Monoclinic Ni5B3O9F from first principles

The starting structure is that of Cd5B3O9F (Cm), with Cd replaced by Ni.

VASP relaxed the atoms and the lattice in PBE+U, with PBE PAW potentials (B, O, F, Ni_pv), a 520 eV cutoff, Gaussian smearing of 0.05 eV, U = 6.2 eV on Ni d and 4×4×8 k-points along the computed cell's own vectors. r2SCAN was run once at that geometry, with no U, from the same starting spins. The spins are collinear and spin–orbit coupling is left out, so no moment has an orbital part. An atom's moment is the part within a sphere round it, so the atoms' moments needn't add up to the cell's. In a test, such moments on V to Ni lay typically 0.2 to 0.4 μB from measured ordered moments. In a test, a search of spin orders like the one below ended with antiparallel spins for three in four known antiferromagnets, and with parallel ones for seven in eight ferromagnets.

Computing times, on virtual CPUs of a shared server
Method | k-points | Work | Runs | Total CPU time
PBE+U (VASP) | 4×4×8 | 1 cell of 18 atoms, relaxed | 6 | 5.4 h
r2SCAN (VASP) | 4×4×8 | 1 cell of 18 atoms, fixed geometry | 1 | 1.8 h
A total includes any relaxation, mostly from another method's geometry, and further runs for band edges, spin states, other properties or references, whose cells and meshes can differ.

A machine-learned potential finds that the relaxed structure, once disturbed, distorts and gains about 23 meV per atom or more. The PBE+U formation energy is against the pure elements, each relaxed by the same method but with no U on Ni. It includes the fitted corrections of Wang et al. (2021) that the Materials Project uses: −0.687 eV for each O, −0.462 eV for each F and −2.541 eV for each Ni. In a test on known compounds, such values lay typically 0.05 eV per atom from measured enthalpies, and over 0.18 in one case of ten. It doesn't show whether the crystal is stable against other compounds.

The crystal is monoclinic (Cm). Its 18-atom cell in JSON:
{"lattice_angstrom": [[3.7397, -7.7926, 0.0257], [3.7397, 7.7926, 0.0257], [-0.5376, 0.0, 3.028]], "species": ["B", "B", "B", "O", "O", "O", "O", "O", "O", "O", "O", "O", "F", "Ni", "Ni", "Ni", "Ni", "Ni"], "fractional": [[0.9643, 0.3565, 0.8324], [0.3565, 0.9643, 0.8324], [0.5887, 0.5887, 0.4617], [0.886, 0.4439, 0.007], [0.4439, 0.886, 0.007], [0.7582, 0.6039, 0.5038], [0.6039, 0.7582, 0.5038], [0.1678, 0.4579, 0.869], [0.4579, 0.1678, 0.869], [0.4042, 0.4042, 0.378], [0.8239, 0.1611, 0.6235], [0.1611, 0.8239, 0.6235], [0.0335, 0.0335, 0.1758], [0.2409, 0.2409, 0.8057], [0.9675, 0.7281, 0.0712], [0.7281, 0.9675, 0.0712], [0.6698, 0.3164, 0.4346], [0.3164, 0.6698, 0.4346]]}

Spin moments in μB, in the same order of atoms:
PBE+U: 0.02 0.02 0.00 0.09 0.09 0.08 0.08 0.02 0.02 −0.04 0.07 0.07 0.00 −1.81 1.81 1.81 1.79 1.79
r2SCAN: 0.02 0.02 0.00 0.14 0.14 0.12 0.12 0.04 0.04 −0.07 0.11 0.11 0.00 −1.71 1.71 1.71 1.68 1.68

Net spin moment of the 18-atom cell: PBE+U gives 6.00 μB, r2SCAN gives 6.00 μB
Formation energy: PBE+U gives −1.983 eV/atom
Volume: PBE+U gives 9.82 Å³ per atom

In PBE+U the state given has antiparallel spins that don't cancel, and a gap at the computed k-points. Its spins started with sizes of 3 μB on Ni. The crystal was first relaxed from a start with parallel spins, and two other patterns of signs were then tried at that geometry. The lower lay 3 meV per atom of Ni below the first state, so it was relaxed in its turn and is the one given. The first had parallel spins, with a net moment of 10.00 μB for this cell. So small a difference leaves the true order open. The relaxation kept the symmetry of the atoms and their starting spins. Any distortions of under 0.02 Å were then averaged out.